Relaxed structures: ZnSe

Films of ZnSe with (110) faces were cut to different thicknesses. Each has the bulk's composition, and bare surfaces. The in-plane lattice was held at the bulk's, and all atoms relaxed.

The (110) surface of ZnSe (F-43m), 6.1 Å film, relaxed in PBEsol (VASP):
6
Lattice="5.6409 0 0 0 3.9887 0 0 0 17.0565" pbc="T T F"
Se 1.428 0 6.383
Zn 2.59 1.994 6.965
Zn 0.238 0 8.528
Se 4.419 1.994 8.528
Zn 2.59 1.994 10.092
Se 1.428 0 10.674

The (110) surface of ZnSe (F-43m), 8.1 Å film, relaxed in PBEsol (VASP):
8
Lattice="5.6409 0 0 0 3.9887 0 0 0 19.0847" pbc="T T F"
Se 1.433 0 6.362
Zn 2.531 1.994 7.071
Zn 0.14 0 8.405
Se 4.357 1.994 8.613
Se 1.537 0 10.471
Zn 2.961 1.994 10.679
Zn 5.351 0 12.014
Se 4.253 1.994 12.722

The (110) surface of ZnSe (F-43m), 10.1 Å film, relaxed in PBEsol (VASP):
10
Lattice="5.6409 0 0 0 3.9887 0 0 0 21.113" pbc="T T F"
Se 1.388 0 6.406
Zn 2.506 1.994 7.061
Zn 0.132 0 8.483
Se 4.349 1.994 8.578
Se 1.485 0 10.556
Zn 2.918 1.994 10.556
Se 4.349 1.994 12.535
Zn 0.132 0 12.63
Zn 2.506 1.994 14.052
Se 1.388 0 14.707

The (110) surface of ZnSe (F-43m), 12.2 Å film, relaxed in PBEsol (VASP):
12
Lattice="5.6409 0 0 0 3.9887 0 0 0 23.1412" pbc="T T F"
Se 1.386 0 6.406
Zn 2.496 1.994 7.087
Zn 0.106 0 8.464
Se 4.328 1.994 8.622
Se 1.478 0 10.528
Zn 2.899 1.994 10.626
Zn 0.078 0 12.515
Se 4.299 1.994 12.613
Se 1.507 0 14.519
Zn 2.926 1.994 14.678
Zn 5.316 0 16.054
Se 4.206 1.994 16.735
